Relaxed structures: In2Ga3P4As

One point defect at a time was put into In2Ga3P4As: In-on-Ga antisite (site 1 of 3); In vacancy (next to 3 As and 1 P). The perfect cell has 30 atoms. Its lattice was held, and the atoms relaxed.

In2Ga3P4As (Cm), relaxed in r2SCAN (VASP):
{"group": "Cm", "cell": {"a": 6.937, "b": 4.005, "c": 16.637, "beta": 97.99}, "sites": [["As", "2a", 0.1452, 0.5, 0.9339], ["Ga", "2a", 0.0955, 0.5, 0.786], ["Ga", "2a", 0.199, 0, 0.5982], ["Ga", "2a", 0.3027, 0.5, 0.4099], ["In", "2a", 0.0002, 0, 0.9988], ["In", "2a", 0.4037, 0, 0.2103], ["P", "2a", 0.051, 0, 0.1524], ["P", "2a", 0.2473, 0, 0.7417], ["P", "2a", 0.3508, 0.5, 0.5535], ["P", "2a", 0.4546, 0, 0.3653]]}

In2Ga3P4As (Cm), relaxed in PBEsol (VASP):
{"group": "Cm", "cell": {"a": 6.915, "b": 3.992, "c": 16.587, "beta": 97.99}, "sites": [["As", "2a", 0.3554, 0, 0.0662], ["Ga", "2a", 0.1967, 0, 0.5902], ["Ga", "2a", 0.3009, 0.5, 0.4021], ["Ga", "2a", 0.4046, 0, 0.2144], ["In", "2a", 0.0003, 0, 0.0008], ["In", "2a", 0.0965, 0.5, 0.7894], ["P", "2a", 0.0448, 0.5, 0.6346], ["P", "2a", 0.149, 0, 0.4465], ["P", "2a", 0.2527, 0.5, 0.2584], ["P", "2a", 0.4492, 0.5, 0.8474]]}

A neutral In-on-Ga antisite (site 1 of 3) in In2Ga3P4As (Cm), 30-atom cell, relaxed in r2SCAN (VASP):
30
Lattice="0 6.9373 0 -6.0079 3.4687 0 0 -2.3124 16.4756" pbc="T T T"
In 0 0.004 0.021
In -1.997 3.463 0.034
In -4.011 6.931 0.034
As -4.009 2.312 1.081
As 0 2.305 1.098
As -1.999 5.781 1.081
Ga -4.01 2.313 3.511
Ga 0 2.307 3.521
Ga -1.998 5.782 3.511
P -2.013 1.16 4.232
P -3.995 4.629 4.232
P 0 4.615 4.232
Ga -2.016 1.164 6.589
Ga -3.992 4.632 6.589
Ga 0 4.615 6.588
P 0 0.002 7.227
P -2.002 3.47 7.351
P -4.006 6.939 7.351
In 0 0.002 9.744
Ga -2.002 3.472 9.721
Ga -4.006 6.941 9.721
P -3.891 2.25 10.504
P 0 2.445 10.504
P -2.117 5.719 10.504
In -3.981 2.3 13.042
In 0 2.335 13.042
In -2.027 5.769 13.042
P -1.985 1.146 13.987
P -4.022 4.614 13.987
P 0 4.644 13.978

A neutral In-on-Ga antisite (site 1 of 3) in In2Ga3P4As (Cm), 30-atom cell, relaxed in PBEsol (VASP):
30
Lattice="0 6.9149 0 -5.9885 3.4574 0 0 -2.305 16.4263" pbc="T T T"
In 0 0.008 0.013
In -1.989 3.454 0.029
In -3.999 6.911 0.029
As -3.997 2.308 1.079
As 0 2.3 1.098
As -1.992 5.765 1.079
Ga -3.996 2.307 3.506
Ga 0 2.3 3.52
Ga -1.992 5.765 3.506
P -2.007 1.157 4.221
P -3.982 4.614 4.221
P 0 4.601 4.221
Ga -2.01 1.159 6.573
Ga -3.979 4.617 6.573
Ga 0 4.598 6.573
P 0 0.001 7.206
P -1.995 3.458 7.328
P -3.993 6.915 7.328
In 0 -0.001 9.717
Ga -1.996 3.457 9.691
Ga -3.993 6.914 9.691
P -3.88 2.24 10.471
P 0 2.433 10.472
P -2.109 5.698 10.471
In -3.967 2.293 12.999
In 0 2.328 13
In -2.021 5.751 12.999
P -1.978 1.142 13.943
P -4.01 4.599 13.943
P 0 4.631 13.932

A neutral In vacancy (next to 3 As and 1 P) in In2Ga3P4As (Cm), 30-atom cell, relaxed in r2SCAN (VASP):
29
Lattice="0 6.9373 0 -6.0079 3.4687 0 0 -2.3124 16.4756" pbc="T T T"
In -2.005 3.465 0.091
In -4.002 6.933 0.091
As 0 1.874 0.994
As -4.388 2.529 0.993
As -1.62 5.997 0.993
Ga -4.034 2.327 3.446
Ga 0 2.279 3.447
Ga -1.974 5.796 3.446
P -2.02 1.165 4.213
P -3.988 4.634 4.213
P 0 4.604 4.215
Ga -2.014 1.163 6.596
Ga -3.994 4.632 6.596
Ga 0 4.615 6.599
P 0 0.004 7.327
P -2.004 3.469 7.353
P -4.004 6.938 7.353
Ga 0 0.004 9.726
Ga -2.001 3.474 9.74
Ga -4.007 6.942 9.74
P -4.009 2.316 10.479
P 0 2.316 10.48
P -1.999 5.785 10.479
In -4.094 2.261 13.07
In 0 2.41 13.072
In -1.914 5.729 13.07
P -2.004 1.154 13.993
P -4.004 4.623 13.993
P 0 4.622 14.243

A neutral In vacancy (next to 3 As and 1 P) in In2Ga3P4As (Cm), 30-atom cell, relaxed in PBEsol (VASP):
29
Lattice="0 6.9149 0 -5.9885 3.4574 0 0 -2.305 16.4263" pbc="T T T"
In -1.997 3.459 0.104
In -3.992 6.917 0.104
As 0 1.811 0.962
As -4.424 2.558 0.96
As -1.565 6.015 0.96
Ga -4.025 2.325 3.415
Ga 0 2.269 3.416
Ga -1.964 5.782 3.415
P -2.017 1.166 4.186
P -3.971 4.623 4.186
P 0 4.588 4.188
Ga -2.008 1.16 6.571
Ga -3.98 4.618 6.571
Ga 0 4.596 6.573
P 0 0.002 7.3
P -1.998 3.457 7.332
P -3.99 6.914 7.332
Ga 0 -0.004 9.699
Ga -1.996 3.455 9.718
Ga -3.993 6.913 9.718
P -3.999 2.301 10.461
P 0 2.304 10.46
P -1.99 5.759 10.461
In -4.093 2.247 13.047
In 0 2.417 13.044
In -1.895 5.704 13.047
P -1.997 1.151 13.958
P -3.992 4.609 13.958
P 0 4.605 14.274
